Cubic Pr3Ni6Si2 from first principles

The starting structure is Materials Project mp-1191765.

VASP relaxed the atoms and the lattice in PBE, with PBE PAW potentials (Si, Ni_pv, Pr_3), a 520 eV cutoff, Gaussian smearing of 0.1 eV and 4×4×4 k-points along the computed cell's own vectors. The spins are collinear and spin–orbit coupling is left out, so no moment has an orbital part. An atom's moment is the part within a sphere round it, so the atoms' moments needn't add up to the cell's.

Computing times, on virtual CPUs of a shared server
Method | k-points | Work | Runs | Total CPU time
PBE (VASP) | 4×4×4 | 1 cell of 22 atoms, relaxed | 4 | 3.8 h
A total includes any relaxation, mostly from another method's geometry, and further runs for band edges, spin states, other properties or references, whose cells and meshes can differ.

The 4f electrons of Pr are frozen in the core, as in Pr³⁺, so no computed moment includes theirs. By Hund's rules the free ion has 3.2 μB, from spin and orbit together, and a crystal's field can lower that. The PBE formation energy is against the pure elements, each relaxed by the same method, and has no fitted corrections. In a test on known compounds, such values lay typically 0.05 eV per atom from measured enthalpies, and over 0.18 in one case of ten. It doesn't show whether the crystal is stable against other compounds.

Property | Method and value
Net spin moment of the 22-atom cell, without the 4f electrons of Pr | PBE gives 0.00 μB
Formation energy | PBE gives −0.510 eV/atom
Volume | PBE gives 16.42 Å³ per atom

In PBE the state given has no atom with a moment of 0.1 μB or more, and no gap or one of under 0.1 eV. Its spins started with sizes of 1.5 μB on Ni. The crystal was first relaxed from a start with parallel spins, and two other patterns of signs were then tried at that geometry. Both ended with much the same moments as the first. An order that wasn't tried may lie lower. The relaxation kept the symmetry of the atoms and their starting spins. Any distortions of under 0.02 Å were then averaged out.

The crystal is cubic (Im-3m). Its 22-atom cell in POSCAR format:
Pr3Ni6Si2
1.0
-4.4866 4.4866 4.4866
4.4866 -4.4866 4.4866
4.4866 4.4866 -4.4866
Si Ni Pr
4 12 6
Direct
0 0 0.5
0 0.5 0
0.5 0 0
0.5 0.5 0.5
0.3292 0.3292 0.6585
0.6708 0 0.3292
0 0.6708 0.3292
0.6708 0.3292 0
0.3292 0.6585 0.3292
0 0.3292 0.6708
0.3292 0.6708 0
0.3292 0 0.6708
0.6585 0.3292 0.3292
0.6708 0.6708 0.3415
0.6708 0.3415 0.6708
0.3415 0.6708 0.6708
0.7141 0.7141 0
0.2859 0 0.2859
0 0.2859 0.2859
0.2859 0.2859 0
0.7141 0 0.7141
0 0.7141 0.7141

Spin moments in μB, without the 4f electrons of Pr, in the same order of atoms:
PBE: 0.00 0.00 0.00 0.00 0.00 0.00 0.00 0.00 0.00 0.00 0.00 0.00 0.00 0.00 0.00 0.00 0.00 0.00 0.00 0.00 0.00 0.00